Relaxed structures: Ca2MgNi4Sb3

One point defect at a time was put into Ca2MgNi4Sb3: Ni-on-Sb antisite (4-fold site); Sb vacancy (5-fold site); Mg interstitial. The perfect cell has 30 atoms. Its lattice was held, and the atoms relaxed.

Ca2MgNi4Sb3 (P-4m2), relaxed in r2SCAN:
{"group": "P-4m2", "cell": {"a": 4.313, "c": 10.272}, "sites": [["Ca", "2g", 0, 0.5, 0.739], ["Mg", "1a", 0, 0, 0], ["Ni", "1c", 0.5, 0.5, 0.5], ["Ni", "1d", 0, 0, 0.5], ["Ni", "2g", 0, 0.5, 0.1316], ["Sb", "1b", 0.5, 0.5, 0], ["Sb", "2g", 0, 0.5, 0.3704]]}

A neutral Ni-on-Sb antisite (4-fold site) in Ca2MgNi4Sb3 (P-4m2), 30-atom cell, relaxed in r2SCAN:
{"group": "C222", "cell": {"a": 6.099, "b": 18.298, "c": 10.272}, "sites": [["Ca", "4k", 0.25, 0.25, 0.7422], ["Ca", "8l", 0.248, 0.4183, 0.2584], ["Mg", "2a", 0, 0, 0], ["Mg", "4g", 0, 0.3391, 0], ["Ni", "2b", 0, 0.5, 0], ["Ni", "2c", 0, 0.5, 0.5], ["Ni", "2d", 0, 0, 0.5], ["Ni", "4h", 0, 0.1676, 0.5], ["Ni", "4h", 0, 0.3322, 0.5], ["Ni", "4k", 0.25, 0.25, 0.1247], ["Ni", "8l", 0.2334, 0.424, 0.8721], ["Sb", "4g", 0, 0.1636, 0], ["Sb", "4k", 0.25, 0.25, 0.3665], ["Sb", "8l", 0.2499, 0.4161, 0.6307]]}

A neutral Ni-on-Sb antisite (4-fold site) in Ca2MgNi4Sb3 (P-4m2), 30-atom cell, relaxed in PBEsol:
{"group": "C222", "cell": {"a": 6.066, "b": 18.199, "c": 10.186}, "sites": [["Ca", "4k", 0.25, 0.25, 0.7429], ["Ca", "8l", 0.2476, 0.4188, 0.2594], ["Mg", "2a", 0, 0, 0], ["Mg", "4g", 0, 0.3399, 0], ["Ni", "2b", 0, 0.5, 0], ["Ni", "2c", 0, 0.5, 0.5], ["Ni", "2d", 0, 0, 0.5], ["Ni", "4h", 0, 0.169, 0.5], ["Ni", "4h", 0, 0.331, 0.5], ["Ni", "4k", 0.25, 0.25, 0.1227], ["Ni", "8l", 0.2345, 0.4242, 0.8705], ["Sb", "4g", 0, 0.163, 0], ["Sb", "4k", 0.25, 0.25, 0.3646], ["Sb", "8l", 0.2499, 0.0845, 0.6293]]}

A neutral Sb vacancy (5-fold site) in Ca2MgNi4Sb3 (P-4m2), 30-atom cell, relaxed in r2SCAN:
29
Lattice="4.3129 4.3129 0 -8.6257 4.3129 0 0 0 10.272" pbc="T T T"
Mg -4.313 4.313 0.048
Sb -2.156 6.469 0.035
Sb -2.223 2.133 0.115
Sb -6.403 6.493 0.115
Ni -6.508 4.324 1.417
Ni -2.118 4.301 1.417
Ni 2.156 4.313 1.506
Ca 0 2.156 2.792
Ca -0.007 6.444 2.762
Ca -4.306 6.495 2.762
Sb -6.486 4.328 3.895
Sb -2.139 4.298 3.895
Sb 2.156 4.313 4.006
Ni -4.313 4.313 5.178
Ni -2.156 6.469 5.182
Ni 1.868 2.132 5.337
Ni -1.868 2.181 5.337
Ni 0.019 0.301 5.353
Ni -0.019 4.012 5.353
Sb 0.049 6.401 6.44
Sb -4.362 6.537 6.44
Ni 0 2.156 6.831
Ca -6.464 4.332 7.596
Ca -2.162 4.293 7.596
Ca 2.156 4.313 7.555
Ni -0.003 6.397 8.928
Ni -4.31 6.542 8.928
Mg -0.018 0.153 10.264
Mg 0.018 4.16 10.264

A neutral Sb vacancy (5-fold site) in Ca2MgNi4Sb3 (P-4m2), 30-atom cell, relaxed in PBEsol:
29
Lattice="4.2895 4.2895 0 -8.5791 4.2895 0 0 0 10.1862" pbc="T T T"
Mg -4.29 4.29 0.043
Sb -2.145 6.434 0.032
Sb -2.215 2.118 0.102
Sb -6.364 6.461 0.102
Ni -6.48 4.304 1.403
Ni -2.099 4.275 1.403
Ni 2.145 4.29 1.495
Ca -0.013 6.409 2.738
Ca -4.276 6.46 2.738
Ca 0 2.145 2.766
Sb -6.46 4.316 3.869
Sb -2.119 4.264 3.869
Sb 2.145 4.29 3.986
Ni -4.29 4.29 5.13
Ni -2.145 6.434 5.13
Ni 0.015 0.329 5.33
Ni 1.828 2.124 5.315
Ni -1.828 2.165 5.315
Ni -0.015 3.96 5.33
Sb 0.062 6.354 6.362
Sb -4.351 6.514 6.362
Ni 0 2.145 6.894
Ca -6.418 4.297 7.519
Ca -2.161 4.282 7.519
Ca 2.145 4.29 7.49
Ni -0.006 6.363 8.84
Ni -4.283 6.505 8.84
Mg -0.015 0.173 10.14
Mg 0.015 4.116 10.14

A neutral Mg interstitial in Ca2MgNi4Sb3 (P-4m2), 30-atom cell, relaxed in r2SCAN:
31
Lattice="4.3129 4.3129 0 -8.6257 4.3129 0 0 0 10.272" pbc="T T T"
Mg -0.101 4.48 0.034
Ni 2.181 4.35 1.139
Ni -6.539 4.277 1.261
Ni -2.256 4.35 1.385
Ca -0.078 2.067 2.149
Ca -4.217 6.44 2.516
Ca -4.387 2.286 2.554
Sb 2.167 4.31 3.593
Sb -6.595 4.363 3.721
Sb -2.132 4.205 3.827
Ni 0.023 4.936 4.707
Ni -5.83 6.462 4.703
Mg 0.402 2.539 4.921
Ni -4.389 4.327 5.039
Ni -1.988 6.505 5.033
Ni 4.188 4.281 5.103
Ni -2.113 1.986 5.174
Sb -4.106 6.455 6.395
Sb -4.242 2.258 6.489
Sb -0.456 1.548 7.125
Ca -2.065 4.331 7.496
Ca -6.359 4.35 7.455
Ca 1.762 3.858 7.559
Ni -4.344 6.349 8.785
Ni -0.078 6.504 8.87
Ni -0.018 2.252 9.363
Mg -4.324 8.516 10.017
Sb -2.32 2.243 10.249
Mg -4.359 4.301 10.207
Sb -2.223 6.452 10.182
Sb -6.364 6.43 10.259

A neutral Mg interstitial in Ca2MgNi4Sb3 (P-4m2), 30-atom cell, relaxed in PBEsol:
31
Lattice="4.2895 4.2895 0 -8.5791 4.2895 0 0 0 10.1862" pbc="T T T"
Mg -0.092 4.458 0.064
Ni 2.184 4.33 1.128
Ni -6.514 4.25 1.243
Ni -2.247 4.329 1.378
Ca -0.073 2.05 2.129
Ca -4.359 2.279 2.536
Ca -4.192 6.41 2.498
Sb 2.155 4.29 3.561
Sb -6.561 4.34 3.686
Sb -2.124 4.183 3.804
Ni 0.022 4.909 4.682
Ni -5.806 6.426 4.677
Mg 0.385 2.519 4.887
Ni -4.369 4.3 4.99
Ni -1.968 6.478 4.983
Ni -2.109 1.979 5.128
Ni 4.172 4.252 5.052
Sb -4.065 6.418 6.339
Sb -4.214 2.262 6.444
Sb -0.493 1.494 7.074
Ca -6.323 4.34 7.385
Ca -2.039 4.31 7.433
Ca 1.72 3.808 7.482
Ni -4.321 6.314 8.711
Ni -0.077 6.462 8.811
Ni 0.002 2.265 9.265
Mg -4.304 8.487 9.904
Mg -4.337 4.275 10.125
Sb -2.215 6.414 10.096
Sb -2.289 2.234 10.155
Sb -6.324 6.398 10.179
